Relaxed structures: Sb2SeTe2

One point defect at a time was put into Sb2SeTe2: Te-on-Se antisite (3-fold site); Te vacancy (site 2 of 4). The perfect cell has 30 atoms. Its lattice was held, and the atoms relaxed.

A neutral Te-on-Se antisite (3-fold site) in Sb2SeTe2 (P1), 30-atom cell, relaxed in PBE+D3(BJ) (VASP):
30
Lattice="7.2561 -4.1893 0.0021 -2.4161 4.1893 9.7904 -7.2561 -8.3785 -0.0021" pbc="T T T"
Se 3.617 -6.28 0.011
Sb -4.776 -8.368 1.83
Sb 2.466 -8.396 1.787
Sb -1.254 -10.473 1.893
Sb -1.256 -6.296 1.881
Sb 2.484 -4.19 1.862
Sb -1.26 -2.092 1.905
Te -6.049 -6.28 3.537
Te 1.213 -6.328 3.528
Te 1.219 -2.066 3.552
Te -2.395 -8.378 3.675
Te -2.442 -4.208 3.652
Te 4.871 -4.181 3.695
Te 0.029 -4.185 6.098
Te -3.674 -6.298 6.238
Te -3.655 -2.08 6.246
Se -7.237 -4.206 6.305
Te 3.61 -2.085 6.254
Se 0.029 0.023 6.318
Sb -1.139 -6.331 7.836
Sb -1.129 -2.044 7.846
Sb -4.952 -4.192 7.934
Sb -1.105 2.1 7.854
Sb -4.899 0.01 7.958
Sb 2.307 0.001 7.954
Te -2.41 -4.194 9.705
Se -6.057 -2.101 9.762
Te -2.388 0.022 9.776
Te 4.838 -0.016 9.759
Se 1.204 2.096 9.789

A neutral Te vacancy (site 2 of 4) in Sb2SeTe2 (P1), 30-atom cell, relaxed in PBE+D3(BJ) (VASP):
29
Lattice="7.2561 -4.1893 0.0021 -2.4161 4.1893 9.7904 -7.2561 -8.3785 -0.0021" pbc="T T T"
Se -3.648 -6.239 0.041
Se 3.613 -2.106 0.021
Sb -1.203 -2.072 1.638
Sb -4.803 -8.36 1.844
Sb 2.401 -8.429 1.804
Sb -1.253 -6.381 1.825
Sb -1.217 -10.428 1.916
Sb 2.455 -4.195 1.852
Te -2.433 -4.268 3.441
Te 1.15 -2.107 3.505
Te -6.048 -6.293 3.626
Te 1.191 -6.283 3.576
Te 4.932 -4.162 3.571
Te -2.407 -8.371 3.744
Se 0.04 -4.219 6.229
Te -3.637 -2.145 6.192
Te 3.621 -2.091 6.228
Te -3.613 -6.236 6.294
Se 0.044 0.04 6.358
Se -7.153 -4.154 6.489
Sb -1.028 2.097 7.803
Sb -4.943 -4.186 7.935
Sb -1.257 -2.538 7.916
Sb 2.266 -0.006 7.919
Sb -1.285 -5.743 8.034
Sb -4.858 0.01 7.955
Te -2.369 -8.292 9.738
Se 1.191 -2.147 9.737
Te -2.381 -0.091 9.698
